Crystal record: ZnPb2SnTe4 (P2/m)

This crystal was built from MgPb2SnTe4 (P2/m) by replacing Mg by Zn.

Structure relaxed by r2SCAN in a DFT program. Relaxed separately: PBEsol and the machine-learned potential MACE-MPA-0.

Computing times, on virtual CPUs of a shared AMD EPYC server
Method | k-points | One run
r2SCAN | 5×8×5 | 2 min on 1 CPU
PBEsol | 5×8×5 | 74 s on 1 CPU
HISS | 3×4×3 | 69 s on 2 CPUs
HSE06 | 5×8×5 | 1.8 min on 8 CPUs
MACE-MPA-0 | n/a | under 1 s on 1 CPU
One run is the wall time to compute the 8-atom cell from scratch, at fixed geometry with those k-points, plus any analysis of its bands, orbitals and charges, which differs between methods.

A machine-learned potential finds that this structure, once disturbed, distorts and gains at least 24 meV per atom. The density of states is a broadened average over interpolated bands, and can be 20% or more from the value at the Fermi level itself.

The crystal is monoclinic, P2/m (No. 10), with a = 7.661 Å, b = 4.440 Å, c = 7.770 Å, β = 109.2°. Its sites are Zn 1f (0, 1/2, 1/2); Sn 1g (1/2, 0, 1/2); Te 2m (0.229, 0, 0.723), 2n (0.242, 1/2, 0.269); Pb 1a (0, 0, 0), 1e (1/2, 1/2, 0).

At 0 K, MACE-MPA-0 finds it unstable, with imaginary vibration at the zone centre (down to 49i cm⁻¹).

Property | Method and value
Formation energy (eV/atom) | r2SCAN gives −0.339, PBEsol gives −0.263, MACE-MPA-0 gives −0.312
Volume per atom (Å³) | r2SCAN gives 31.20, PBEsol gives 29.96, MACE-MPA-0 gives 31.75
Bulk modulus (GPa) | MACE-MPA-0 gives 40
Density of states at E_F (states/eV per atom) | r2SCAN gives 0.12, PBEsol gives 0.17

It has no band gap in r2SCAN. It has none in HSE06 either.